Relaxed structures from a DFT study of Cu on W's site in WS2 (P63/mmc)

They can include metastable forms and reference structures, such as a clean host or a free molecule. Learned potentials proposed many of the starting structures, and made any amorphous part.

A periodic cell (CuS36W17, charge -2, atomic moments summing to 0.8 μB), relaxed in r2SCAN+rVV10:
54
Lattice="9.5115 0 0 4.7557 8.2372 0 0 0 12.4942" pbc="T T T"
S 4.756 0.93 1.548
S 7.897 0.872 1.536
S 6.387 3.679 1.544
S 9.55 3.768 1.536
S 7.979 6.449 1.519
S 11.109 6.426 1.498
S 1.617 0.904 1.609
S 3.209 3.67 1.557
S 4.814 6.443 1.562
Cu 9.148 2.04 3.043
W 3.208 1.847 3.122
W 6.325 1.832 3.093
W 4.8 4.594 3.104
W 11.155 4.648 3.097
W 7.959 4.662 3.087
W 6.441 7.303 3.124
W 9.545 7.322 3.102
W 12.669 7.263 3.092
S 7.941 0.884 4.615
S 6.4 3.673 4.645
S 9.56 3.714 4.605
S 1.677 0.866 4.68
S 4.786 0.923 4.664
S 3.207 3.683 4.659
S 4.798 6.44 4.652
S 7.999 6.42 4.691
S 11.118 6.427 4.694
S 3.167 1.831 7.774
S 6.341 1.831 7.777
S 9.512 1.832 7.778
S 4.755 4.578 7.78
S 7.926 4.578 7.779
S 11.094 4.577 7.776
S 6.34 7.326 7.776
S 9.51 7.327 7.779
S 12.68 7.326 7.777
W 1.592 0.921 9.339
W 4.758 0.925 9.339
W 7.931 0.922 9.34
W 3.173 3.665 9.34
W 6.346 3.667 9.34
W 9.516 3.668 9.34
W 4.762 6.415 9.339
W 7.929 6.414 9.339
W 11.102 6.412 9.339
S 3.166 1.829 10.905
S 6.34 1.83 10.902
S 9.512 1.831 10.901
S 4.755 4.577 10.9
S 7.925 4.578 10.9
S 11.096 4.577 10.901
S 6.341 7.327 10.903
S 9.512 7.324 10.9
S 12.681 7.325 10.901

A periodic cell (CuS36W17, charge -2, atomic moments summing to 0.8 μB), relaxed in r2SCAN+rVV10:
54
Lattice="9.5115 0 0 4.7557 8.2372 0 0 0 12.4942" pbc="T T T"
S 1.847 0.768 1.371
S 4.84 0.892 1.548
S 8.008 6.331 1.54
S 7.905 0.9 1.59
S 3.17 3.671 1.563
S 6.363 3.662 1.589
S 4.766 6.433 1.56
S 11.112 6.371 1.56
S 9.51 3.588 1.668
Cu 9.699 1.517 2.793
W 3.23 1.798 3.059
W 4.763 4.585 3.116
W 6.457 7.297 3.061
W 9.54 7.291 3.119
W 12.649 7.318 3.121
W 6.307 1.844 3.16
W 7.916 4.586 3.176
W 11.093 4.579 3.152
S 1.61 0.89 4.551
S 4.799 6.465 4.629
S 4.743 0.896 4.68
S 7.864 0.889 4.711
S 3.18 3.632 4.653
S 6.323 3.677 4.708
S 9.509 3.743 4.738
S 7.956 6.424 4.696
S 11.117 6.404 4.694
S 3.164 1.827 7.773
S 6.338 1.827 7.768
S 9.509 1.828 7.772
S 4.749 4.577 7.774
S 7.925 4.574 7.767
S 11.091 4.573 7.766
S 6.337 7.324 7.772
S 9.508 7.324 7.771
S 12.676 7.326 7.765
W 1.588 0.917 9.337
W 4.758 0.921 9.334
W 7.927 0.917 9.332
W 3.169 3.663 9.333
W 6.344 3.663 9.332
W 9.513 3.665 9.331
W 4.755 6.414 9.333
W 7.926 6.408 9.332
W 11.101 6.408 9.33
S 3.167 1.827 10.899
S 6.339 1.829 10.894
S 9.507 1.83 10.895
S 4.752 4.575 10.892
S 7.924 4.572 10.892
S 11.091 4.574 10.894
S 6.339 7.318 10.895
S 9.51 7.318 10.892
S 12.675 7.322 10.895

A periodic cell (CuS36W17, charge -3), relaxed in r2SCAN+rVV10:
54
Lattice="9.5115 0 0 4.7557 8.2372 0 0 0 12.4942" pbc="T T T"
S 1.623 0.902 1.521
S 7.939 6.446 1.539
S 11.068 6.454 1.544
S 7.9 0.907 1.643
S 4.736 0.96 1.575
S 3.16 3.711 1.571
S 6.366 3.68 1.603
S 9.505 3.767 1.599
S 4.734 6.449 1.581
W 3.144 1.877 3.096
W 4.75 4.609 3.132
W 7.93 4.69 3.144
W 11.098 4.673 3.134
W 6.368 7.331 3.094
W 12.61 7.292 3.15
W 9.482 7.351 3.126
W 6.285 1.839 3.162
Cu 9.097 2.065 3.266
S 1.499 0.953 4.579
S 4.682 0.957 4.68
S 3.151 3.695 4.674
S 6.345 3.699 4.692
S 9.511 3.825 4.718
S 11.05 6.447 4.725
S 4.759 6.459 4.669
S 7.906 6.493 4.705
S 7.779 0.855 4.785
S 3.165 1.837 7.818
S 6.337 1.827 7.811
S 9.511 1.835 7.818
S 4.755 4.582 7.823
S 7.925 4.582 7.817
S 11.089 4.579 7.812
S 6.337 7.329 7.82
S 9.509 7.328 7.821
S 12.675 7.331 7.815
W 1.59 0.924 9.384
W 4.758 0.928 9.383
W 7.923 0.928 9.381
W 3.168 3.671 9.383
W 6.347 3.659 9.383
W 9.513 3.672 9.381
W 4.759 6.418 9.384
W 7.926 6.414 9.385
W 11.101 6.41 9.381
S 9.511 1.836 10.944
S 4.758 4.578 10.943
S 7.925 4.577 10.948
S 9.512 7.325 10.946
S 12.676 7.332 10.948
S 3.165 1.837 10.952
S 6.339 1.826 10.954
S 11.089 4.579 10.95
S 6.339 7.33 10.95

A periodic cell (CuS36W17, charge -3), relaxed in r2SCAN+rVV10:
54
Lattice="9.5115 0 0 4.7557 8.2372 0 0 0 12.4942" pbc="T T T"
S 4.75 0.897 1.54
S 7.828 0.884 1.541
S 7.955 6.399 1.54
S 1.665 0.876 1.567
S 3.173 3.661 1.568
S 6.345 3.666 1.57
S 9.486 3.67 1.587
S 4.761 6.445 1.582
S 11.083 6.383 1.559
Cu 9.517 1.422 3.129
W 3.224 1.821 3.122
W 6.261 1.826 3.121
W 4.754 4.591 3.12
W 7.92 4.616 3.119
W 11.098 4.57 3.119
W 6.42 7.297 3.124
W 9.503 7.304 3.122
W 12.622 7.299 3.119
S 9.494 3.661 4.649
S 1.674 0.865 4.691
S 4.75 0.896 4.707
S 7.838 0.892 4.676
S 3.17 3.666 4.671
S 6.345 3.667 4.669
S 4.76 6.443 4.663
S 7.955 6.395 4.703
S 11.081 6.375 4.684
S 3.167 1.821 7.807
S 6.342 1.817 7.806
S 9.511 1.825 7.811
S 4.753 4.572 7.815
S 7.927 4.568 7.808
S 11.094 4.566 7.805
S 6.339 7.317 7.807
S 9.51 7.318 7.811
S 12.672 7.318 7.802
W 1.59 0.908 9.373
W 4.757 0.918 9.375
W 7.929 0.905 9.373
W 3.169 3.654 9.374
W 6.347 3.654 9.372
W 9.516 3.663 9.374
W 4.754 6.413 9.373
W 7.925 6.403 9.372
W 11.103 6.399 9.374
S 3.164 1.819 10.944
S 6.343 1.815 10.942
S 9.51 1.824 10.935
S 4.755 4.57 10.933
S 7.925 4.567 10.936
S 11.094 4.566 10.941
S 6.341 7.317 10.941
S 9.511 7.313 10.936
S 12.674 7.318 10.944

A periodic cell (CuS36W17, charge -4, atomic moments summing to 0.8 μB), relaxed in r2SCAN+rVV10:
54
Lattice="9.5115 0 0 4.7557 8.2372 0 0 0 12.4942" pbc="T T T"
S 1.679 0.816 1.524
S 9.467 3.835 1.492
S 4.789 0.915 1.589
S 6.338 3.641 1.631
S 3.165 3.664 1.592
S 4.727 6.433 1.643
S 7.942 6.43 1.56
S 11.101 6.46 1.586
S 8.02 0.984 1.816
Cu 9.94 2.089 2.958
W 3.188 1.803 3.129
W 11.071 4.623 3.12
W 7.904 4.657 3.135
W 6.276 1.809 3.219
W 4.737 4.576 3.166
W 6.392 7.268 3.152
W 9.49 7.317 3.161
W 12.612 7.291 3.228
S 9.462 3.663 4.628
S 1.572 0.865 4.663
S 3.126 3.651 4.684
S 6.347 3.676 4.715
S 4.759 6.418 4.721
S 7.935 6.413 4.745
S 7.795 0.843 4.834
S 4.698 0.904 4.75
S 11.042 6.372 4.75
S 3.168 1.817 7.825
S 6.349 1.823 7.827
S 9.513 1.827 7.839
S 4.755 4.57 7.835
S 7.932 4.567 7.832
S 11.098 4.57 7.833
S 6.343 7.316 7.834
S 9.511 7.319 7.832
S 12.686 7.321 7.825
W 1.597 0.911 9.402
W 4.76 0.919 9.397
W 7.932 0.908 9.397
W 3.175 3.646 9.402
W 6.347 3.656 9.399
W 9.519 3.667 9.404
W 4.759 6.406 9.403
W 7.931 6.397 9.401
W 11.108 6.409 9.398
S 3.173 1.816 10.975
S 6.349 1.821 10.972
S 9.511 1.825 10.965
S 4.757 4.569 10.968
S 7.926 4.567 10.969
S 11.102 4.574 10.968
S 6.346 7.315 10.969
S 9.513 7.316 10.966
S 12.684 7.321 10.97

A periodic cell (CuS36W17, charge -4, atomic moments summing to 0.8 μB), relaxed in r2SCAN+rVV10:
54
Lattice="9.5115 0 0 4.7557 8.2372 0 0 0 12.4942" pbc="T T T"
S 4.756 0.911 1.536
S 7.95 6.423 1.534
S 11.09 6.42 1.531
S 1.633 0.877 1.56
S 7.892 0.892 1.578
S 3.163 3.659 1.57
S 6.358 3.662 1.57
S 9.505 3.734 1.558
S 4.763 6.426 1.581
W 3.211 1.814 3.115
W 6.283 1.817 3.119
Cu 9.5 1.851 3.136
W 4.757 4.577 3.118
W 7.93 4.643 3.113
W 11.1 4.629 3.115
W 6.402 7.286 3.122
W 9.51 7.318 3.118
W 12.631 7.273 3.126
S 1.631 0.874 4.669
S 4.755 0.909 4.699
S 7.877 0.88 4.681
S 3.161 3.66 4.663
S 6.361 3.663 4.66
S 9.506 3.728 4.673
S 4.765 6.42 4.666
S 7.951 6.42 4.7
S 11.084 6.408 4.707
S 3.169 1.829 7.798
S 6.343 1.82 7.793
S 9.514 1.832 7.806
S 4.758 4.578 7.805
S 7.926 4.576 7.8
S 11.094 4.574 7.796
S 6.339 7.322 7.801
S 9.512 7.324 7.802
S 12.676 7.329 7.792
W 1.596 0.913 9.367
W 4.759 0.924 9.369
W 7.926 0.917 9.367
W 3.171 3.662 9.368
W 6.349 3.651 9.367
W 9.514 3.673 9.369
W 4.754 6.418 9.369
W 7.927 6.409 9.369
W 11.105 6.406 9.367
S 3.167 1.828 10.941
S 6.344 1.82 10.946
S 9.514 1.831 10.93
S 4.76 4.576 10.931
S 7.923 4.574 10.934
S 11.095 4.575 10.938
S 6.341 7.323 10.938
S 9.514 7.321 10.935
S 12.676 7.329 10.94

A periodic cell (CuS76W37, charge -2, atomic moments summing to 0.8 μB), relaxed in r2SCAN+rVV10:
114
Lattice="-11.0967 -8.2372 0 -12.6819 5.4914 0 -6.341 0 -12.4942" pbc="T T T"
S -8.053 0.839 -11.068
S -23.763 -4.586 -10.959
S -20.585 -4.56 -10.961
S -12.719 -1.863 -10.953
S -9.565 -1.866 -10.988
S -22.193 -1.83 -10.957
S -20.628 0.93 -10.966
S -17.441 0.931 -10.956
S -14.268 0.907 -10.956
S -11.145 0.893 -10.98
S -15.812 3.628 -10.96
S -19.011 3.669 -10.977
S -15.8 -7.386 -10.915
S -14.341 -4.612 -10.888
S -25.349 -1.845 -10.939
S -19.03 -1.787 -10.949
S -15.863 -1.81 -10.932
S -23.818 0.904 -10.949
S -17.459 -4.556 -10.831
W -7.964 -0.928 -9.476
W -9.526 1.811 -9.473
W -14.25 -6.481 -9.352
W -25.336 -3.682 -9.388
W -22.181 -3.67 -9.401
W -12.714 -3.679 -9.375
W -19.048 -3.584 -9.36
W -23.768 -0.922 -9.387
W -20.618 -0.886 -9.398
W -17.446 -0.876 -9.38
W -14.268 -0.906 -9.384
W -11.123 -0.935 -9.413
W -22.223 1.829 -9.403
W -19.037 1.849 -9.41
W -15.838 1.822 -9.391
W -12.683 1.821 -9.397
W -17.39 4.519 -9.402
W -15.909 -3.597 -9.334
Cu -17.111 -6.2 -9.097
S -7.826 0.962 -8.013
S -20.601 -4.609 -7.859
S -9.517 -1.819 -7.861
S -11.077 0.905 -7.864
S -19.046 3.69 -7.878
S -15.717 -7.429 -7.755
S -14.301 -4.598 -7.812
S -11.11 -4.581 -7.829
S -25.309 -1.859 -7.817
S -22.182 -1.836 -7.834
S -19.053 -1.752 -7.816
S -15.853 -1.758 -7.804
S -12.691 -1.839 -7.827
S -20.626 0.942 -7.843
S -14.254 0.915 -7.826
S -17.454 0.953 -7.828
S -15.817 3.624 -7.825
S -12.655 3.646 -7.831
S -17.475 -4.346 -7.695
S -17.436 -6.405 -4.701
S -14.263 -6.406 -4.694
S -11.096 -6.406 -4.689
S -22.191 -3.659 -4.694
S -19.027 -3.658 -4.694
S -15.849 -3.659 -4.694
S -12.68 -3.662 -4.691
S -9.512 -3.661 -4.691
S -20.61 -0.914 -4.69
S -17.439 -0.916 -4.693
S -14.265 -0.916 -4.693
S -11.095 -0.916 -4.695
S -7.926 -0.914 -4.698
S -4.755 -0.916 -4.696
S -19.025 1.831 -4.693
S -15.852 1.83 -4.695
S -12.68 1.831 -4.696
S -9.509 1.831 -4.698
S -14.267 4.579 -4.694
W -12.683 -7.322 -3.127
W -20.609 -4.575 -3.131
W -17.437 -4.574 -3.137
W -14.266 -4.576 -3.129
W -11.096 -4.576 -3.127
W -7.927 -4.577 -3.129
W -22.193 -1.83 -3.127
W -19.025 -1.829 -3.13
W -15.852 -1.83 -3.131
W -12.681 -1.831 -3.131
W -9.51 -1.83 -3.132
W -6.341 -1.829 -3.133
W -17.438 0.916 -3.133
W -14.266 0.915 -3.133
W -11.094 0.916 -3.134
W -7.924 0.916 -3.137
W -4.754 0.917 -3.136
W -15.852 3.662 -3.133
W -12.681 3.662 -3.134
S -14.268 -6.407 -1.567
S -11.097 -6.407 -1.563
S -22.193 -3.66 -1.566
S -19.022 -3.661 -1.57
S -15.853 -3.661 -1.57
S -12.679 -3.66 -1.565
S -9.512 -3.66 -1.565
S -6.341 -3.66 -1.57
S -20.609 -0.916 -1.563
S -17.437 -0.914 -1.57
S -14.267 -0.914 -1.57
S -11.095 -0.914 -1.57
S -7.924 -0.913 -1.572
S -4.754 -0.913 -1.571
S -15.851 1.831 -1.573
S -12.68 1.832 -1.572
S -9.508 1.83 -1.573
S -6.339 1.832 -1.576
S -14.266 4.575 -1.568

A periodic cell (CuS76W37, charge -3), relaxed in r2SCAN+rVV10:
114
Lattice="-11.0967 -8.2372 0 -12.6819 5.4914 0 -6.341 0 -12.4942" pbc="T T T"
S -17.466 -4.432 -10.96
S -15.768 -7.403 -10.93
S -23.745 -4.588 -10.935
S -20.573 -4.597 -10.912
S -14.3 -4.599 -10.914
S -25.323 -1.852 -10.932
S -12.706 -1.853 -10.935
S -9.551 -1.851 -10.933
S -22.174 -1.835 -10.932
S -19.032 -1.761 -10.943
S -15.855 -1.782 -10.937
S -23.797 0.902 -10.931
S -20.618 0.943 -10.932
S -14.261 0.913 -10.936
S -11.124 0.891 -10.933
S -7.987 0.878 -10.911
S -17.442 0.952 -10.935
S -15.803 3.633 -10.941
S -19.027 3.699 -10.911
W -14.228 -6.461 -9.366
Cu -16.968 -6.126 -9.375
W -25.324 -3.684 -9.369
W -22.167 -3.67 -9.37
W -12.706 -3.68 -9.37
W -19.023 -3.569 -9.373
W -15.879 -3.596 -9.374
W -23.759 -0.93 -9.37
W -20.607 -0.88 -9.37
W -17.444 -0.867 -9.372
W -14.269 -0.906 -9.37
W -11.132 -0.939 -9.369
W -7.983 -0.925 -9.368
W -22.221 1.825 -9.37
W -15.833 1.828 -9.37
W -12.684 1.819 -9.37
W -9.541 1.786 -9.368
W -19.029 1.859 -9.37
W -17.366 4.532 -9.366
S -15.752 -7.413 -7.783
S -20.572 -4.594 -7.828
S -14.302 -4.596 -7.826
S -11.115 -4.59 -7.809
S -17.465 -4.452 -7.809
S -25.32 -1.853 -7.805
S -12.707 -1.854 -7.805
S -9.551 -1.852 -7.806
S -22.173 -1.835 -7.809
S -19.031 -1.764 -7.8
S -15.856 -1.785 -7.807
S -20.617 0.943 -7.808
S -14.261 0.912 -7.804
S -11.125 0.891 -7.805
S -7.989 0.875 -7.824
S -17.442 0.95 -7.805
S -15.801 3.631 -7.796
S -12.647 3.649 -7.805
S -19.028 3.698 -7.826
S -17.436 -6.406 -4.694
S -14.264 -6.408 -4.69
S -11.096 -6.406 -4.68
S -22.192 -3.658 -4.684
S -19.023 -3.659 -4.691
S -15.852 -3.661 -4.692
S -12.681 -3.663 -4.684
S -9.513 -3.662 -4.683
S -20.61 -0.915 -4.683
S -17.438 -0.916 -4.688
S -14.265 -0.915 -4.685
S -11.096 -0.916 -4.687
S -7.926 -0.915 -4.692
S -4.753 -0.914 -4.69
S -19.024 1.831 -4.686
S -15.852 1.832 -4.685
S -12.681 1.833 -4.685
S -9.511 1.831 -4.692
S -14.266 4.579 -4.685
W -12.683 -7.321 -3.118
W -20.607 -4.576 -3.124
W -17.437 -4.575 -3.129
W -14.267 -4.577 -3.123
W -11.096 -4.575 -3.117
W -7.928 -4.577 -3.122
W -22.192 -1.83 -3.117
W -19.024 -1.831 -3.123
W -15.852 -1.832 -3.125
W -12.681 -1.832 -3.122
W -9.509 -1.831 -3.124
W -6.34 -1.829 -3.124
W -17.438 0.915 -3.124
W -14.266 0.916 -3.123
W -11.095 0.916 -3.125
W -7.926 0.916 -3.13
W -4.752 0.917 -3.128
W -15.852 3.663 -3.123
W -12.681 3.663 -3.122
S -14.268 -6.407 -1.557
S -11.097 -6.407 -1.552
S -22.191 -3.661 -1.555
S -19.021 -3.662 -1.561
S -15.853 -3.662 -1.562
S -12.683 -3.66 -1.556
S -9.512 -3.659 -1.555
S -6.341 -3.66 -1.561
S -20.607 -0.916 -1.555
S -17.437 -0.916 -1.562
S -14.268 -0.915 -1.562
S -11.095 -0.915 -1.56
S -7.924 -0.912 -1.564
S -4.755 -0.912 -1.561
S -15.852 1.831 -1.561
S -12.68 1.831 -1.56
S -9.509 1.83 -1.564
S -6.34 1.831 -1.567
S -14.268 4.578 -1.555

A periodic cell (CuS76W37, charge -1), relaxed in r2SCAN+rVV10:
114
Lattice="-11.0967 -8.2372 0 -12.6819 5.4914 0 -6.341 0 -12.4942" pbc="T T T"
S -15.681 -7.431 -11.037
S -17.441 -4.38 -11.006
S -23.748 -4.596 -10.913
S -20.583 -4.609 -10.868
S -14.309 -4.596 -10.929
S -25.294 -1.866 -10.939
S -22.173 -1.85 -10.908
S -19.038 -1.791 -10.91
S -15.849 -1.752 -10.935
S -12.691 -1.841 -10.921
S -9.522 -1.829 -10.886
S -23.792 0.905 -10.924
S -20.624 0.929 -10.91
S -17.457 0.945 -10.915
S -14.259 0.921 -10.917
S -11.087 0.903 -10.882
S -15.824 3.63 -10.922
S -19.049 3.681 -10.886
S -7.85 0.955 -10.751
Cu -17.162 -6.243 -9.691
W -14.239 -6.495 -9.406
W -25.334 -3.679 -9.361
W -12.712 -3.681 -9.373
W -15.912 -3.585 -9.396
W -23.763 -0.925 -9.36
W -17.44 -0.878 -9.356
W -14.264 -0.904 -9.358
W -15.849 1.825 -9.353
W -17.417 4.533 -9.368
W -22.181 -3.679 -9.334
W -19.041 -3.61 -9.338
W -20.614 -0.896 -9.347
W -11.126 -0.937 -9.333
W -7.964 -0.923 -9.278
W -22.221 1.817 -9.348
W -19.042 1.846 -9.341
W -12.687 1.823 -9.343
W -9.526 1.789 -9.269
S -15.819 -7.341 -7.87
S -14.337 -4.619 -7.863
S -20.587 -4.573 -7.764
S -11.135 -4.591 -7.798
S -17.44 -4.486 -7.826
S -12.715 -1.868 -7.791
S -9.563 -1.876 -7.764
S -25.343 -1.847 -7.808
S -22.189 -1.834 -7.786
S -19.028 -1.786 -7.788
S -15.855 -1.796 -7.8
S -20.629 0.925 -7.78
S -17.447 0.936 -7.785
S -14.274 0.913 -7.786
S -11.152 0.884 -7.758
S -12.674 3.649 -7.778
S -19.009 3.672 -7.777
S -15.833 3.65 -7.8
S -8.039 0.84 -7.693
S -17.436 -6.407 -4.675
S -14.266 -6.408 -4.674
S -11.095 -6.406 -4.667
S -22.193 -3.66 -4.669
S -19.021 -3.661 -4.674
S -15.852 -3.661 -4.675
S -12.682 -3.662 -4.671
S -9.512 -3.661 -4.669
S -20.608 -0.915 -4.67
S -17.436 -0.915 -4.672
S -14.266 -0.914 -4.671
S -11.095 -0.914 -4.671
S -7.925 -0.916 -4.672
S -4.754 -0.913 -4.671
S -19.021 1.833 -4.67
S -15.852 1.833 -4.669
S -12.682 1.832 -4.669
S -9.511 1.831 -4.673
S -14.267 4.579 -4.669
W -12.682 -7.32 -3.107
W -20.607 -4.576 -3.11
W -17.436 -4.576 -3.112
W -14.268 -4.577 -3.111
W -11.096 -4.575 -3.106
W -7.925 -4.576 -3.11
W -22.192 -1.83 -3.105
W -19.021 -1.831 -3.11
W -15.851 -1.832 -3.111
W -12.681 -1.83 -3.11
W -9.509 -1.829 -3.109
W -6.339 -1.829 -3.108
W -17.436 0.916 -3.109
W -14.267 0.916 -3.108
W -11.096 0.916 -3.109
W -7.925 0.916 -3.113
W -4.754 0.916 -3.11
W -15.852 3.663 -3.107
W -12.682 3.662 -3.108
S -14.266 -6.406 -1.545
S -11.096 -6.406 -1.542
S -22.192 -3.664 -1.547
S -19.021 -3.661 -1.549
S -15.851 -3.662 -1.549
S -12.685 -3.66 -1.549
S -9.509 -3.659 -1.547
S -6.34 -3.661 -1.547
S -20.604 -0.914 -1.548
S -17.435 -0.915 -1.549
S -14.267 -0.915 -1.548
S -11.096 -0.915 -1.548
S -7.925 -0.913 -1.548
S -4.754 -0.913 -1.545
S -15.852 1.832 -1.546
S -12.681 1.832 -1.546
S -9.51 1.83 -1.549
S -6.34 1.831 -1.549
S -14.267 4.579 -1.544

A periodic cell (CuS76W37, charge +1, atomic moments summing to 1.6 μB), relaxed in r2SCAN+rVV10:
114
Lattice="-11.0967 -8.2372 0 -12.6819 5.4914 0 -6.341 0 -12.4942" pbc="T T T"
S -15.728 -7.413 -11.001
S -9.555 -1.869 -10.956
S -8.007 0.859 -10.986
S -15.798 3.61 -10.956
S -23.75 -4.588 -10.936
S -20.58 -4.571 -10.905
S -14.314 -4.593 -10.889
S -25.319 -1.855 -10.942
S -12.702 -1.854 -10.932
S -22.179 -1.836 -10.93
S -19.017 -1.824 -10.908
S -15.861 -1.828 -10.906
S -23.798 0.904 -10.93
S -20.612 0.915 -10.94
S -17.44 0.912 -10.935
S -14.262 0.9 -10.932
S -11.123 0.894 -10.947
S -19.022 3.667 -10.947
S -17.439 -4.618 -10.808
Cu -17.384 -6.735 -9.553
W -14.21 -6.45 -9.377
W -25.339 -3.684 -9.377
W -22.178 -3.664 -9.361
W -12.701 -3.675 -9.359
W -23.764 -0.923 -9.369
W -20.612 -0.898 -9.365
W -17.438 -0.893 -9.35
W -14.26 -0.916 -9.362
W -11.112 -0.935 -9.377
W -7.991 -0.934 -9.408
W -22.202 1.817 -9.376
W -19.025 1.842 -9.383
W -15.847 1.814 -9.372
W -12.679 1.822 -9.372
W -9.557 1.821 -9.385
W -17.361 4.541 -9.41
W -19.018 -3.62 -9.303
W -15.897 -3.617 -9.298
S -15.81 -7.353 -7.865
S -7.903 0.924 -7.901
S -19.021 3.698 -7.858
S -20.607 -4.595 -7.795
S -14.285 -4.612 -7.801
S -11.102 -4.585 -7.806
S -25.33 -1.859 -7.808
S -22.184 -1.829 -7.8
S -19.038 -1.771 -7.779
S -15.842 -1.772 -7.776
S -12.686 -1.845 -7.799
S -9.528 -1.844 -7.816
S -20.608 0.935 -7.809
S -17.447 0.942 -7.802
S -14.259 0.915 -7.804
S -11.105 0.893 -7.809
S -15.826 3.639 -7.812
S -12.667 3.648 -7.804
S -17.443 -4.433 -7.707
S -17.436 -6.405 -4.685
S -14.267 -6.406 -4.685
S -11.096 -6.406 -4.684
S -22.191 -3.66 -4.685
S -19.022 -3.659 -4.685
S -15.85 -3.658 -4.684
S -12.682 -3.661 -4.684
S -9.512 -3.659 -4.686
S -20.608 -0.914 -4.685
S -17.436 -0.915 -4.684
S -14.266 -0.915 -4.683
S -11.096 -0.915 -4.684
S -7.926 -0.913 -4.687
S -4.755 -0.913 -4.687
S -19.023 1.833 -4.686
S -15.852 1.831 -4.685
S -12.68 1.83 -4.685
S -9.509 1.829 -4.687
S -14.267 4.577 -4.685
W -12.681 -7.321 -3.124
W -20.606 -4.576 -3.125
W -17.436 -4.574 -3.125
W -14.266 -4.575 -3.123
W -11.096 -4.575 -3.124
W -7.927 -4.574 -3.125
W -22.192 -1.83 -3.124
W -19.022 -1.83 -3.124
W -15.851 -1.829 -3.122
W -12.681 -1.83 -3.123
W -9.511 -1.83 -3.124
W -6.341 -1.829 -3.125
W -17.438 0.917 -3.125
W -14.266 0.916 -3.124
W -11.095 0.915 -3.124
W -7.924 0.916 -3.124
W -4.755 0.916 -3.125
W -15.852 3.662 -3.126
W -12.681 3.661 -3.126
S -14.267 -6.406 -1.563
S -11.095 -6.405 -1.563
S -22.191 -3.662 -1.565
S -19.022 -3.66 -1.564
S -15.85 -3.66 -1.562
S -12.679 -3.66 -1.561
S -9.512 -3.66 -1.562
S -6.343 -3.66 -1.565
S -20.607 -0.913 -1.564
S -17.438 -0.913 -1.563
S -14.265 -0.914 -1.562
S -11.095 -0.915 -1.563
S -7.926 -0.915 -1.564
S -4.755 -0.915 -1.565
S -15.852 1.831 -1.565
S -12.681 1.832 -1.565
S -9.51 1.831 -1.564
S -6.34 1.832 -1.564
S -14.267 4.575 -1.565

A periodic cell (CuS76W37, charge -2, atomic moments summing to 0.9 μB), relaxed in r2SCAN+rVV10:
114
Lattice="-11.0967 -8.2372 0 -12.6819 5.4914 0 -6.341 0 -12.4942" pbc="T T T"
S -8.049 0.846 -11.061
S -23.762 -4.588 -10.959
S -20.585 -4.562 -10.959
S -12.718 -1.865 -10.951
S -9.566 -1.866 -10.984
S -22.189 -1.83 -10.955
S -19.028 -1.787 -10.95
S -20.628 0.932 -10.966
S -17.441 0.932 -10.958
S -14.267 0.905 -10.955
S -11.145 0.891 -10.98
S -15.809 3.629 -10.962
S -19.013 3.672 -10.976
S -15.792 -7.388 -10.916
S -14.341 -4.612 -10.886
S -25.344 -1.847 -10.939
S -15.864 -1.81 -10.93
S -23.818 0.904 -10.947
S -17.459 -4.551 -10.837
W -7.965 -0.922 -9.473
W -9.533 1.81 -9.466
W -14.244 -6.484 -9.352
W -25.334 -3.684 -9.388
W -22.182 -3.669 -9.398
W -12.715 -3.681 -9.372
W -19.053 -3.581 -9.36
W -23.766 -0.922 -9.386
W -20.616 -0.883 -9.396
W -17.447 -0.874 -9.379
W -14.267 -0.908 -9.382
W -11.125 -0.934 -9.41
W -22.224 1.828 -9.4
W -19.037 1.85 -9.409
W -15.839 1.821 -9.39
W -12.683 1.819 -9.396
W -17.388 4.518 -9.402
W -15.912 -3.598 -9.333
Cu -17.116 -6.201 -9.097
S -7.838 0.962 -8.002
S -20.602 -4.609 -7.856
S -9.518 -1.819 -7.86
S -11.081 0.903 -7.857
S -19.047 3.693 -7.876
S -15.718 -7.429 -7.759
S -14.304 -4.601 -7.812
S -11.11 -4.582 -7.824
S -25.307 -1.861 -7.815
S -22.178 -1.836 -7.833
S -19.05 -1.754 -7.812
S -15.853 -1.758 -7.803
S -12.691 -1.842 -7.823
S -20.624 0.945 -7.839
S -14.255 0.916 -7.823
S -17.454 0.954 -7.828
S -15.816 3.626 -7.821
S -12.655 3.644 -7.828
S -17.477 -4.347 -7.695
S -17.435 -6.405 -4.703
S -14.263 -6.406 -4.696
S -11.096 -6.406 -4.691
S -22.192 -3.658 -4.695
S -19.026 -3.658 -4.696
S -15.849 -3.659 -4.696
S -12.68 -3.662 -4.693
S -9.512 -3.662 -4.694
S -20.61 -0.914 -4.692
S -17.439 -0.915 -4.695
S -14.265 -0.916 -4.695
S -11.095 -0.916 -4.698
S -7.925 -0.914 -4.7
S -4.755 -0.916 -4.697
S -19.025 1.831 -4.695
S -15.853 1.831 -4.696
S -12.68 1.832 -4.697
S -9.509 1.831 -4.701
S -14.266 4.579 -4.695
W -12.682 -7.322 -3.128
W -20.608 -4.576 -3.133
W -17.437 -4.574 -3.139
W -14.265 -4.576 -3.131
W -11.096 -4.576 -3.129
W -7.928 -4.576 -3.131
W -22.193 -1.83 -3.128
W -19.025 -1.83 -3.131
W -15.852 -1.83 -3.133
W -12.68 -1.831 -3.133
W -9.51 -1.83 -3.134
W -6.341 -1.83 -3.134
W -17.439 0.916 -3.134
W -14.266 0.916 -3.135
W -11.094 0.915 -3.136
W -7.924 0.916 -3.139
W -4.753 0.917 -3.137
W -15.851 3.662 -3.134
W -12.681 3.662 -3.134
S -14.268 -6.407 -1.569
S -11.096 -6.407 -1.564
S -22.192 -3.661 -1.568
S -19.022 -3.661 -1.572
S -15.853 -3.661 -1.572
S -12.68 -3.66 -1.567
S -9.513 -3.659 -1.566
S -6.342 -3.66 -1.571
S -20.609 -0.916 -1.565
S -17.438 -0.915 -1.572
S -14.266 -0.915 -1.572
S -11.094 -0.914 -1.572
S -7.925 -0.913 -1.574
S -4.755 -0.913 -1.573
S -15.852 1.831 -1.573
S -12.68 1.831 -1.573
S -9.509 1.829 -1.575
S -6.34 1.832 -1.577
S -14.266 4.575 -1.569
